Computed properties of Ti3Se2Te4 (P-3m1)

This crystal was modelled from Zr3Se2Te4 (P-3m1; itself made from ZrTe2 by substitution) by replacing Zr by Ti.

How was it computed?
rVV10: plane-wave DFT (our DFT code), gave the structure
HSE06+D3(BJ): hybrid DFT (our DFT code), relaxed for itself
HSEsol+SOC: hybrid DFT (our DFT code), at the rVV10 geometry
r2SCAN+D3(BJ): meta-GGA DFT (our DFT code), relaxed for itself

Computing times, on virtual CPUs of a shared AMD EPYC server
Method | k-points | One run
rVV10 (our DFT code) | 9×9×2 | 29 s on 1 CPU
r2SCAN+D3(BJ) (our DFT code) | 9×9×2 | 32 s on 1 CPU
HSEsol+SOC (our DFT code) | 9×9×2 | 2.6 min on 16 CPUs
HSE06+D3(BJ) (our DFT code) | 9×9×2 | 42 s on 6 CPUs
HSE06+D3(BJ) (VASP) | 8×8×2 | not given
PBEsol+DMFT (w2dynamics) | 10×10×2 | not given
One run is the wall time to compute the 9-atom cell from scratch, at fixed geometry with those k-points, plus any analysis of its bands, orbitals and charges, which differs between methods. HSE06+D3(BJ) (VASP) takes its exact exchange from every second k-point along each axis. DMFT's k-points and times are for primitive cells, which can have fewer atoms, and one run covers its bands and all the iterations of its loop.

HSE06+D3(BJ) (our DFT code): In tests on layered crystals, this functional made a layer's own lattice about 1% too small, and put the layers about 3% too close. HSE06+D3(BJ) tends to make a metal's bands too wide and its moments too large, so a GGA is often nearer to measurement. HSEsol+SOC tends to make a metal's bands too wide and its moments too large, so a GGA is often nearer to measurement. HSEsol is HSE06's screened hybrid on PBEsol in place of PBE. The density of states is a broadened average over interpolated bands, and can be 20% or more from the value at the Fermi level itself. The geometry comes from the rVV10 functional, which tends to make lattice constants too large, by up to about 3%.

Where are the atoms?
data_Ti3Se2Te4
_symmetry_space_group_name_H-M 'P-3m1'
_symmetry_Int_Tables_number 164
_cell_length_a 3.733
_cell_length_b 3.733
_cell_length_c 19.376
_cell_angle_alpha 90
_cell_angle_beta 90
_cell_angle_gamma 120
loop_
_atom_site_label
_atom_site_fract_x
_atom_site_fract_y
_atom_site_fract_z
Se1 0.3333 0.6667 0.0768
Ti1 0 0 0
Ti2 0 0 0.3252
Te1 0.6667 0.3333 0.2341
Te2 0.3333 0.6667 0.4164

What does the calculation predict?
Property | rVV10 | HSE06+D3(BJ) | HSEsol+SOC | r2SCAN+D3(BJ)
Formation energy (eV/atom) | −0.781 | −0.972 | n/a | −0.972
Volume per atom (Å³) | 25.98 | 22.88 | n/a | 25.14
Bulk modulus (GPa) | 36 | n/a | n/a | 34
Density of states at E_F (states/eV per atom) | 0.51 | 0.30 | 0.32 | 0.41
Shear modulus (GPa) | 21 | n/a | n/a | 23
Highest phonon at Γ (cm⁻¹) | 269 | 331 | n/a | 295

It has no band gap in rVV10, and the states at the Fermi level are mainly Ti d. It has none in HSEsol+SOC or HSE06+D3(BJ) either. Dynamical mean-field theory (PBEsol+DMFT in w2dynamics; U = 3.7 eV and J = 0.57 eV on Ti d; a static U of 3 eV on Se p and 2 eV on Te p) describes the paramagnet at 600 K. Such results depend on U and J, and some true Mott insulators stay metals. The paramagnet is a Fermi liquid. It has a mass enhancement of 1.2 and no large unscreened d moment.

What is known of its stability?
At 0 K, rVV10 finds no imaginary vibration at the zone centre.